Y4N2BrCl5 (Cm)

Y4N2BrCl5 was modelled from Y2NCl3 (C2/m) by replacing 16.7% of the Cl by Br in an ordered pattern.

Method
The DFT code relaxed the cell in r2SCAN, with the DFT code's soft PAW datasets, plane waves to 500 eV, Gaussian smearing of 0.02 eV. A copy was also relaxed with the hybrid HSE06 and PBEsol.

Computing times, on virtual CPUs of a shared AMD EPYC server
Method | k-points | One run
r2SCAN | 7×7×7 | 4.1 min on 2 CPUs
PBEsol | 7×7×7 | 2.9 min on 1 CPU
r2SCAN+D3(BJ)-ATM | 7×7×7 | 3 min on 1 CPU
HSE06 | 4×4×4 | 2.4 min on 2 CPUs
One run is the wall time to compute the 12-atom cell from scratch, at fixed geometry with those k-points, plus any analysis of its bands, orbitals and charges, which differs between methods. Semilocal runs correct the energies, forces and stresses of HSE06 for a coarse k-mesh, and a single run's time leaves them out.

The formation energy's elemental references include the Br2 molecule. The HSE06 k-mesh is coarse, which can put its gap about 0.05 eV off.

Properties
Property | r2SCAN | HSE06 | PBEsol
Band gap (eV) | 2.40 | 3.21 | 2.00
Formation energy (eV/atom) | −2.429 | −2.286 | −2.203
Volume per atom (Å³) | 23.40 | 24.72 | 22.66
Mean static permittivity | 8.3 | n/a | 8.6

In r2SCAN the gap is indirect; the valence edge is mainly N p; the conduction edge is mainly Y d.

Stability
At 0 K, r2SCAN finds no imaginary vibration at the zone centre.

Structure
{"space_group": "Cm (No. 8)", "abc_angstrom": [15.848, 3.842, 10.668], "angles": [90, 120.15, 90], "sites": [["N", "2a", 0.9233, 0, 0.3455], ["N", "2a", 0.0745, 0, 0.6561], ["Br", "2a", 0.8454, 0, 0.9829], ["Cl", "2a", 0.1646, 0, 0.0113], ["Cl", "2a", 0.7236, 0, 0.6125], ["Cl", "2a", 0.2736, 0, 0.3855], ["Cl", "2a", 0.5516, 0, 0.2536], ["Cl", "2a", 0.4476, 0, 0.7497], ["Y", "2a", 0.9114, 0, 0.5454], ["Y", "2a", 0.0863, 0, 0.4559], ["Y", "2a", 0.6344, 0, 0.7898], ["Y", "2a", 0.3637, 0, 0.2119]]}